Crystal record: Ag2NiSi (P63/mmc)

This crystal was built from Mg2NiSi (P63/mmc) by replacing Mg by Ag.

r2SCAN: meta-GGA DFT (our DFT code), gave the structure
HSE06: hybrid DFT (our DFT code), at the r2SCAN geometry
PBEsol: plane-wave DFT (our DFT code), relaxed for itself
MACE-MPA-0: machine-learned potential, relaxed for itself

Computing times, on virtual CPUs of a shared Intel Xeon server
Method | k-points | One run
r2SCAN (our DFT code) | 11×11×5 | 65 s on 1 CPU
r2SCAN (VASP) | 11×11×5 | not given
PBEsol (our DFT code) | 11×11×5 | 52 s on 1 CPU
r2SCAN+rVV10 (our DFT code) | 11×11×5 | 44 s on 1 CPU
MS-PBEl (VASP) | 11×11×5 | not given
HSE06 (our DFT code) | 9×9×4 | 73 s on 6 CPUs
HISS (our DFT code) | 9×9×4 | 70 s on 6 CPUs
MACE-MPA-0 | n/a | under 1 s on 1 CPU
One run is the wall time to compute the 8-atom cell from scratch, at fixed geometry with those k-points, plus any analysis of its bands, orbitals and charges, which differs between methods.

The properties listed below are for a state with no moment on Ni. HSE06 tends to make a metal's bands too wide and its moments too large, so a GGA is often nearer to measurement. The density of states is a broadened average over interpolated bands, and can be 20% or more from the value at the Fermi level itself.

Property | Method and value
Formation energy (eV/atom) | r2SCAN gives 0.063, PBEsol gives −0.023, MACE-MPA-0 gives 0.016
Volume per atom (Å³) | r2SCAN gives 15.28, PBEsol gives 14.83, MACE-MPA-0 gives 15.82
Bulk modulus (GPa) | PBEsol gives 133, MACE-MPA-0 gives 100
Density of states at E_F (states/eV per atom) | r2SCAN gives 0.44, HSE06 gives 0.30, PBEsol gives 0.47
Shear modulus (GPa) | PBEsol gives 46, MACE-MPA-0 gives 37
Debye temperature from elasticity (K) | PBEsol gives 317, MACE-MPA-0 gives 287
Highest phonon at Γ (cm⁻¹) | PBEsol gives 349, MACE-MPA-0 gives 286

It has no band gap in r2SCAN. It has none in HSE06 or HISS either.

At 0 K, PBEsol finds an imaginary vibration in a supercell of 256 atoms, which may only come from too few k-points. In r2SCAN it is unstable against its elements.

data_Ag2NiSi
_symmetry_space_group_name_H-M 'P63/mmc'
_symmetry_Int_Tables_number 194
_cell_length_a 3.96
_cell_length_b 3.96
_cell_length_c 8.998
_cell_angle_alpha 90
_cell_angle_beta 90
_cell_angle_gamma 120
loop_
_atom_site_label
_atom_site_fract_x
_atom_site_fract_y
_atom_site_fract_z
Ag1 0.6667 0.3333 0.0849
Si1 0 0 0.25
Ni1 0.3333 0.6667 0.25